Computed properties of In6Te2Se3S (P3m1)

The starting structure is that of InSe (R3m), with 1/3 of the Se replaced by Te and 1/6 of the Se replaced by S in one ordered arrangement.

The geometry is from rev-vdW-DF2 (VASP, 450 eV cutoff) under symmetry constraints. Values from the hybrid HSE06+D3(BJ) (VASP) and the machine-learned potential SevenNet-0+D3(BJ) follow a separate relaxation.

Computing times, on virtual CPUs of a shared Intel Xeon server
Method | k-points | One run
rev-vdW-DF2 (VASP) | 7×7×1 | not given
r2SCAN+D3(BJ) (VASP) | 7×7×1 | not given
TASK (GPAW) | 7×7×1 | 3.4 min on 2 CPUs
HSE06+D3(BJ) (VASP) | 4×4×1 | not given
SevenNet-0+D3(BJ) | n/a | under 1 s on 1 CPU
One run is the wall time to compute the 12-atom cell from scratch, at fixed geometry with those k-points, plus any analysis of its bands, orbitals and charges, which differs between methods. Semilocal runs correct the energies, forces and stresses of HSE06+D3(BJ) (VASP) for a coarse k-mesh, and a single run's time leaves them out.

Spin-orbit coupling is left out of the properties listed below, though the crystal holds Te. The formation energy's elemental references include the S8 molecule. HSE06+D3(BJ) (VASP): In tests on layered crystals, this functional made a layer's own lattice about 1% too small, and put the layers about 3% too close. The HSE06+D3(BJ) k-mesh is coarse, which can put its gap about 0.05 eV off.

The crystal is trigonal (P3m1). Its primitive cell in POSCAR format:
In6Te2Se3S
1.0
4.136 0 0
-2.068 3.5818 0
0 0 25.2849
S Se In Te
1 3 6 2
Direct
0.3333 0.6667 0.4925
0 0 0.832
0.6667 0.3333 0.9481
0.6667 0.3333 0.1578
0 0 0.1083
0 0 0.9971
0.6667 0.3333 0.4507
0.6667 0.3333 0.3397
0.3333 0.6667 0.7826
0.3333 0.6667 0.6719
0 0 0.6124
0.3333 0.6667 0.28

Property | rev-vdW-DF2 | HSE06+D3(BJ) | SevenNet-0+D3(BJ)
Band gap (eV) | 0.11 | 0.94 | n/a
Formation energy (eV/atom) | −0.416 | −0.515 | −0.418
Volume per atom (Å³) | 31.21 | 29.38 | 30.42
Bulk modulus (GPa) | 25 | n/a | n/a
Harmonic-mean electron mass (m_e) | n/a | 0.115 | n/a
Harmonic-mean hole mass (m_e) | n/a | 0.24 | n/a

At 0 K, rev-vdW-DF2 finds no imaginary vibration at the zone centre, though SevenNet-0+D3(BJ) finds it unstable, with imaginary vibration at the zone centre (down to 31i cm⁻¹).